Relaxed structures: Ti6PtSn2

One point defect at a time was put into Ti6PtSn2: Pt-on-Ti antisite (14-fold site); Sn vacancy; Ti interstitial. The perfect cell has 27 atoms. Its lattice was held, and the atoms relaxed.

A neutral Pt-on-Ti antisite (14-fold site) in Ti6PtSn2 (P-62m), 27-atom cell, relaxed in r2SCAN:
{"group": "Amm2", "cell": {"a": 9.904, "b": 13.081, "c": 7.552}, "sites": [["Pt", "2a", 0, 0, 0.9964], ["Pt", "2b", 0.5, 0, 0.7095], ["Pt", "4c", 0.3325, 0, 0.0022], ["Sn", "4e", 0.5, 0.1706, 0.4999], ["Sn", "8f", 0.1698, 0.1684, 0.5001], ["Ti", "2a", 0, 0, 0.3959], ["Ti", "4c", 0.1614, 0, 0.7395], ["Ti", "4c", 0.3345, 0, 0.3912], ["Ti", "4d", 0, 0.1963, 0.8044], ["Ti", "4e", 0.5, 0.126, 0.1352], ["Ti", "8f", 0.1651, 0.1269, 0.1302], ["Ti", "8f", 0.3354, 0.1885, 0.8081]]}

A neutral Pt-on-Ti antisite (14-fold site) in Ti6PtSn2 (P-62m), 27-atom cell, relaxed in PBEsol:
{"group": "Amm2", "cell": {"a": 9.803, "b": 12.992, "c": 7.501}, "sites": [["Pt", "2a", 0, 0, 0.9948], ["Pt", "2b", 0.5, 0, 0.7124], ["Pt", "4c", 0.3308, 0, 0.0028], ["Sn", "4e", 0.5, 0.17, 0.4999], ["Sn", "8f", 0.1701, 0.1685, 0.5001], ["Ti", "2a", 0, 0, 0.3949], ["Ti", "4c", 0.1622, 0, 0.7371], ["Ti", "4c", 0.3341, 0, 0.3878], ["Ti", "4d", 0, 0.1957, 0.8047], ["Ti", "4e", 0.5, 0.1264, 0.135], ["Ti", "8f", 0.1642, 0.1279, 0.1314], ["Ti", "8f", 0.336, 0.1877, 0.8094]]}

A neutral Sn vacancy in Ti6PtSn2 (P-62m), 27-atom cell, relaxed in r2SCAN:
{"group": "P-6", "cell": {"a": 7.552, "c": 9.904}, "sites": [["Pt", "1b", 0, 0, 0.5], ["Pt", "2g", 0, 0, 0.15], ["Sn", "1e", "2/3", "1/3", 0], ["Sn", "2h", "1/3", "2/3", 0.333], ["Sn", "2i", "2/3", "1/3", 0.3315], ["Ti", "3j", 0.0187, 0.7317, 0], ["Ti", "3k", 0.3867, 0.0024, 0.5], ["Ti", "6l", 0.0032, 0.7503, 0.3217], ["Ti", "6l", 0.0094, 0.3994, 0.1629]]}

A neutral Sn vacancy in Ti6PtSn2 (P-62m), 27-atom cell, relaxed in PBEsol:
{"group": "P-6", "cell": {"a": 7.501, "c": 9.803}, "sites": [["Pt", "1b", 0, 0, 0.5], ["Pt", "2g", 0, 0, 0.148], ["Sn", "1e", "2/3", "1/3", 0], ["Sn", "2h", "1/3", "2/3", 0.3313], ["Sn", "2i", "2/3", "1/3", 0.3337], ["Ti", "3j", 0.0232, 0.7282, 0], ["Ti", "3k", 0.0001, 0.3833, 0.5], ["Ti", "6l", 0.0032, 0.7494, 0.3214], ["Ti", "6l", 0.0057, 0.3949, 0.1644]]}

A neutral Ti interstitial in Ti6PtSn2 (P-62m), 27-atom cell, relaxed in r2SCAN:
{"group": "Amm2", "cell": {"a": 9.904, "b": 13.081, "c": 7.552}, "sites": [["Pt", "2a", 0, 0, 0.9695], ["Pt", "4c", 0.354, 0, 0.0277], ["Sn", "4e", 0.5, 0.1625, 0.509], ["Sn", "8f", 0.1644, 0.166, 0.5021], ["Ti", "2a", 0, 0, 0.3331], ["Ti", "2a", 0, 0, 0.5987], ["Ti", "2b", 0.5, 0, 0.7454], ["Ti", "4c", 0.2079, 0, 0.7701], ["Ti", "4c", 0.3292, 0, 0.3988], ["Ti", "4d", 0, 0.1929, 0.8077], ["Ti", "4e", 0.5, 0.1405, 0.1441], ["Ti", "8f", 0.1706, 0.1274, 0.1223], ["Ti", "8f", 0.3366, 0.1996, 0.8116]]}

A neutral Ti interstitial in Ti6PtSn2 (P-62m), 27-atom cell, relaxed in PBEsol:
{"group": "Amm2", "cell": {"a": 9.803, "b": 12.992, "c": 7.501}, "sites": [["Pt", "2a", 0, 0, 0.0358], ["Pt", "4c", 0.3547, 0, 0.978], ["Sn", "4e", 0.5, 0.1626, 0.4955], ["Sn", "8f", 0.1642, 0.1657, 0.5032], ["Ti", "2a", 0, 0, 0.4009], ["Ti", "2a", 0, 0, 0.6745], ["Ti", "2b", 0.5, 0, 0.2616], ["Ti", "4c", 0.2087, 0, 0.2376], ["Ti", "4c", 0.33, 0, 0.6097], ["Ti", "4d", 0, 0.1929, 0.1971], ["Ti", "4e", 0.5, 0.1414, 0.8593], ["Ti", "8f", 0.1704, 0.128, 0.8821], ["Ti", "8f", 0.3358, 0.1991, 0.1926]]}
